Relaxed structures: Ta6Nb

Films of Ta6Nb with (100) faces were cut to different thicknesses. Each has the bulk's composition, and bare surfaces. Indices refer to the conventional cell of the ordered crystal (C2/m). On the cubic axes of the simpler crystal in which Nb and Ta aren't told apart, (100) is of the type {210}. The in-plane lattice was held at the bulk's, and all atoms relaxed.

Ta6Nb (C2/m), relaxed in PBEsol:
{"group": "C2/m", "cell": {"a": 10.374, "b": 3.278, "c": 7.338, "beta": 98.2}, "sites": [["Nb", "2d", 0, 0.5, 0.5], ["Ta", "4i", 0.0719, 0, 0.2163], ["Ta", "4i", 0.1428, 0.5, 0.9311], ["Ta", "4i", 0.212, 0, 0.6429]]}

The (100) surface of Ta6Nb (C2/m), 5.1 Å film, relaxed in r2SCAN:
7
Lattice="3.2956 0 0 0 7.4098 0 0 0 17.3538" pbc="T T F"
Ta 1.648 2.123 6.725
Ta 0 0.022 7.251
Ta 1.648 5.212 8.007
Nb 0 2.958 8.677
Ta 1.648 0.703 9.347
Ta 0 5.893 10.103
Ta 1.648 3.792 10.629

The (100) surface of Ta6Nb (C2/m), 5.1 Å film, relaxed in PBEsol:
7
Lattice="3.2784 0 0 0 7.3358 0 0 0 17.3538" pbc="T T F"
Ta 1.639 2.098 6.732
Ta 0 0.015 7.259
Ta 1.639 5.158 8.006
Nb 0 2.928 8.677
Ta 1.639 0.698 9.348
Ta 0 5.841 10.095
Ta 1.639 3.758 10.621

The (100) surface of Ta6Nb (C2/m), 10.3 Å film, relaxed in r2SCAN:
14
Lattice="3.2956 0 0 0 7.4098 0 0 0 22.4877" pbc="T T F"
Ta 1.648 2.158 6.749
Ta 0 0.003 7.214
Ta 1.648 5.249 7.938
Nb 0 2.964 8.66
Ta 1.648 0.738 9.4
Ta 0 5.944 10.129
Ta 1.648 3.708 10.828
Ta 0 1.46 11.659
Ta 1.648 6.633 12.359
Ta 0 4.43 13.088
Nb 1.648 2.204 13.828
Ta 0 7.329 14.549
Ta 1.648 5.164 15.273
Ta 0 3.01 15.739

The (100) surface of Ta6Nb (C2/m), 10.3 Å film, relaxed in PBEsol:
14
Lattice="3.2784 0 0 0 7.3358 0 0 0 22.4877" pbc="T T F"
Ta 1.639 2.161 6.775
Ta 0 0.015 7.237
Ta 1.639 5.199 7.957
Nb 0 2.942 8.689
Ta 1.639 0.732 9.411
Ta 0 5.891 10.139
Ta 1.639 3.678 10.836
Ta 0 1.438 11.652
Ta 1.639 6.561 12.349
Ta 0 4.384 13.077
Nb 1.639 2.174 13.798
Ta 0 7.253 14.531
Ta 1.639 5.101 15.251
Ta 0 2.956 15.712

The (100) surface of Ta6Nb (C2/m), 15.4 Å film, relaxed in r2SCAN:
21
Lattice="3.2956 0 0 0 7.4098 0 0 0 27.6216" pbc="T T F"
Ta 1.648 2.181 6.736
Ta 0 0.016 7.205
Ta 1.648 5.252 7.916
Nb 0 2.984 8.644
Ta 1.648 0.75 9.378
Ta 0 5.961 10.1
Ta 1.648 3.726 10.831
Ta 0 1.485 11.647
Ta 1.648 6.657 12.317
Ta 0 4.431 13.063
Nb 1.648 2.21 13.811
Ta 0 7.399 14.559
Ta 1.648 5.173 15.305
Ta 0 2.935 15.974
Ta 1.648 0.694 16.791
Ta 0 5.869 17.522
Ta 1.648 3.67 18.244
Nb 0 1.437 18.978
Ta 1.648 6.578 19.706
Ta 0 4.405 20.417
Ta 1.648 2.24 20.886

The (100) surface of Ta6Nb (C2/m), 15.4 Å film, relaxed in PBEsol:
21
Lattice="3.2784 0 0 0 7.3358 0 0 0 27.6216" pbc="T T F"
Ta 1.639 2.184 6.78
Ta 0 0.031 7.252
Ta 1.639 5.209 7.959
Nb 0 2.963 8.693
Ta 1.639 0.748 9.41
Ta 0 5.906 10.128
Ta 1.639 3.697 10.858
Ta 0 1.47 11.657
Ta 1.639 6.585 12.329
Ta 0 4.383 13.075
Nb 1.639 2.188 13.811
Ta 0 7.329 14.546
Ta 1.639 5.127 15.293
Ta 0 2.907 15.965
Ta 1.639 0.68 16.763
Ta 0 5.806 17.493
Ta 1.639 3.628 18.212
Nb 0 1.413 18.929
Ta 1.639 6.503 19.663
Ta 0 4.345 20.37
Ta 1.639 2.193 20.842
